Relaxed structures: AgSe

The outermost plane of Se on both faces of a (110) film of AgSe was replaced by S, Br or Te. The film has 10 atoms in its cell. They relaxed, at the in-plane lattice that an earlier step gave it.

A (110) film of AgSe, about 10 Å thick, relaxed in PBE:
10
Lattice="4.218 0 0 0 5.9651 0 0 0 21.4338" pbc="T T F"
Se 0 1.53 6.293
Ag 2.109 2.609 7.155
Ag 0 0.183 8.46
Se 2.109 4.613 8.693
Se 0 1.481 10.717
Ag 2.109 3.019 10.717
Se 2.109 4.613 12.741
Ag 0 0.183 12.974
Ag 2.109 2.609 14.279
Se 0 1.53 15.141

A (110) film of AgSe, about 10 Å thick, with S for the outermost Se, relaxed in PBE:
10
Lattice="4.218 0 0 0 5.9651 0 0 0 21.8481" pbc="T T F"
S 0 1.707 6.776
Ag 2.109 2.629 7.288
Ag 0 0.123 8.624
Se 2.109 4.564 8.9
Se 0 1.39 10.924
Ag 2.109 2.932 10.924
Se 2.109 4.564 12.948
Ag 0 0.123 13.224
Ag 2.109 2.629 14.56
S 0 1.707 15.073

A (110) film of AgSe, about 10 Å thick, with Br for the outermost Se, relaxed in PBE:
10
Lattice="4.218 0 0 0 5.9651 0 0 0 21.8481" pbc="T T F"
Br 0 1.434 6.336
Ag 2.109 2.666 7.352
Ag 0 0.143 8.742
Se 2.109 4.635 8.912
Se 0 1.583 10.924
Ag 2.109 3.029 10.924
Se 2.109 4.635 12.936
Ag 0 0.143 13.106
Ag 2.109 2.666 14.496
Br 0 1.434 15.512

A (110) film of AgSe, about 10 Å thick, with Te for the outermost Se, relaxed in PBE:
10
Lattice="4.218 0 0 0 5.9651 0 0 0 21.8481" pbc="T T F"
Te 0 1.377 6.24
Ag 2.109 2.586 7.456
Ag 0 0.237 8.685
Se 2.109 4.67 8.926
Se 0 1.564 10.924
Ag 2.109 3.065 10.924
Se 2.109 4.67 12.922
Ag 0 0.237 13.163
Ag 2.109 2.586 14.392
Te 0 1.377 15.608
